Relaxed structures: SrHfO3

In SrHfO3, one Hf atom in 6 was replaced by V, Nb or Sb. All runs used one cell of 30 atoms, in which the atoms and the lattice relaxed.

V substituting for Hf in SrHfO3 (R-3c), 1 in 6, spin-polarized, relaxed in r2SCAN:
{"group": "P-3", "cell": {"a": 5.751, "c": 13.958}, "sites": [["Hf", "1b", 0, 0, 0.5], ["Hf", "2d", "1/3", "2/3", 0.1614], ["Hf", "2d", "1/3", "2/3", 0.6684], ["O", "6g", 0, 0.4422, 0.2454], ["O", "6g", 0.1044, 0.3341, 0.5843], ["O", "6g", 0.1131, 0.7908, 0.0777], ["Sr", "2c", 0, 0, 0.2397], ["Sr", "2d", "1/3", "2/3", 0.4152], ["Sr", "2d", "1/3", "2/3", 0.9202], ["V", "1a", 0, 0, 0]]}

V substituting for Hf in SrHfO3 (R-3c), 1 in 6, spin-polarized, relaxed in PBEsol:
{"group": "P-3", "cell": {"a": 5.724, "c": 13.909}, "sites": [["Hf", "1b", 0, 0, 0.5], ["Hf", "2d", "1/3", "2/3", 0.3316], ["Hf", "2d", "1/3", "2/3", 0.8389], ["O", "6g", 0.0002, 0.4387, 0.2453], ["O", "6g", 0.1006, 0.7666, 0.4157], ["O", "6g", 0.1117, 0.3208, 0.9221], ["Sr", "2c", 0, 0, 0.24], ["Sr", "2d", "1/3", "2/3", 0.0803], ["Sr", "2d", "1/3", "2/3", 0.5849], ["V", "1a", 0, 0, 0]]}

V substituting for Hf in SrHfO3 (R-3c), 1 in 6, spin-polarized, relaxed in HSE06:
{"group": "P-3", "cell": {"a": 5.745, "c": 13.967}, "sites": [["Hf", "1b", 0, 0, 0.5], ["Hf", "2d", "1/3", "2/3", 0.1614], ["Hf", "2d", "1/3", "2/3", 0.6685], ["O", "6g", 0, 0.4414, 0.2452], ["O", "6g", 0.1034, 0.3343, 0.5843], ["O", "6g", 0.1127, 0.791, 0.0774], ["Sr", "2c", 0, 0, 0.239], ["Sr", "2d", "1/3", "2/3", 0.4154], ["Sr", "2d", "1/3", "2/3", 0.9206], ["V", "1a", 0, 0, 0]]}

Nb substituting for Hf in SrHfO3 (R-3c), 1 in 6, spin-polarized, relaxed in r2SCAN:
{"group": "P-3", "cell": {"a": 5.805, "c": 13.989}, "sites": [["Hf", "1b", 0, 0, 0.5], ["Hf", "2d", "1/3", "2/3", 0.165], ["Hf", "2d", "1/3", "2/3", 0.6675], ["Nb", "1a", 0, 0, 0], ["O", "6g", 0.0008, 0.5627, 0.7522], ["O", "6g", 0.1039, 0.3338, 0.5837], ["O", "6g", 0.1066, 0.7724, 0.08], ["Sr", "2c", 0, 0, 0.2449], ["Sr", "2d", "1/3", "2/3", 0.4166], ["Sr", "2d", "1/3", "2/3", 0.9187]]}

Nb substituting for Hf in SrHfO3 (R-3c), 1 in 6, spin-polarized, relaxed in PBEsol:
{"group": "P-3", "cell": {"a": 5.771, "c": 13.973}, "sites": [["Hf", "1b", 0, 0, 0.5], ["Hf", "2d", "1/3", "2/3", 0.3325], ["Hf", "2d", "1/3", "2/3", 0.8349], ["Nb", "1a", 0, 0, 0], ["O", "6g", 0.0011, 0.4358, 0.248], ["O", "6g", 0.1007, 0.7674, 0.4162], ["O", "6g", 0.1074, 0.3309, 0.9193], ["Sr", "2c", 0, 0, 0.2474], ["Sr", "2d", "1/3", "2/3", 0.0821], ["Sr", "2d", "1/3", "2/3", 0.5834]]}

Nb substituting for Hf in SrHfO3 (R-3c), 1 in 6, spin-polarized, relaxed in HSE06:
{"group": "P-3", "cell": {"a": 5.802, "c": 13.989}, "sites": [["Hf", "1b", 0, 0, 0.5], ["Hf", "2d", "1/3", "2/3", 0.3325], ["Hf", "2d", "1/3", "2/3", 0.835], ["Nb", "1a", 0, 0, 0], ["O", "6g", 0.0006, 0.437, 0.2477], ["O", "6g", 0.1031, 0.7689, 0.4163], ["O", "6g", 0.1051, 0.3346, 0.9204], ["Sr", "2c", 0, 0, 0.2433], ["Sr", "2d", "1/3", "2/3", 0.0805], ["Sr", "2d", "1/3", "2/3", 0.5832]]}

Sb substituting for Hf in SrHfO3 (R-3c), 1 in 6, spin-polarized, relaxed in r2SCAN:
{"group": "P-3", "cell": {"a": 5.819, "c": 14.125}, "sites": [["Hf", "1b", 0, 0, 0.5], ["Hf", "2d", "1/3", "2/3", 0.1689], ["Hf", "2d", "1/3", "2/3", 0.6661], ["O", "6g", 0.0006, 0.4365, 0.2513], ["O", "6g", 0.0995, 0.7617, 0.0848], ["O", "6g", 0.104, 0.3336, 0.5829], ["Sb", "1a", 0, 0, 0], ["Sr", "2c", 0, 0, 0.2502], ["Sr", "2d", "1/3", "2/3", 0.4176], ["Sr", "2d", "1/3", "2/3", 0.9179]]}

Sb substituting for Hf in SrHfO3 (R-3c), 1 in 6, spin-polarized, relaxed in PBEsol:
{"group": "P-3", "cell": {"a": 5.799, "c": 14.065}, "sites": [["Hf", "1b", 0, 0, 0.5], ["Hf", "2d", "1/3", "2/3", 0.1691], ["Hf", "2d", "1/3", "2/3", 0.6661], ["O", "6g", 0.0007, 0.4331, 0.2515], ["O", "6g", 0.0958, 0.7572, 0.085], ["O", "6g", 0.1006, 0.3336, 0.5829], ["Sb", "1a", 0, 0, 0], ["Sr", "2c", 0, 0, 0.2505], ["Sr", "2d", "1/3", "2/3", 0.4177], ["Sr", "2d", "1/3", "2/3", 0.918]]}

Sb substituting for Hf in SrHfO3 (R-3c), 1 in 6, spin-polarized, relaxed in HSE06:
{"group": "P-3", "cell": {"a": 5.813, "c": 14.139}, "sites": [["Hf", "1b", 0, 0, 0.5], ["Hf", "2d", "1/3", "2/3", 0.3338], ["Hf", "2d", "1/3", "2/3", 0.8312], ["O", "6g", 0.0006, 0.5649, 0.7489], ["O", "6g", 0.0988, 0.3374, 0.9154], ["O", "6g", 0.1032, 0.7696, 0.417], ["Sb", "1a", 0, 0, 0], ["Sr", "2c", 0, 0, 0.25], ["Sr", "2d", "1/3", "2/3", 0.0819], ["Sr", "2d", "1/3", "2/3", 0.5824]]}
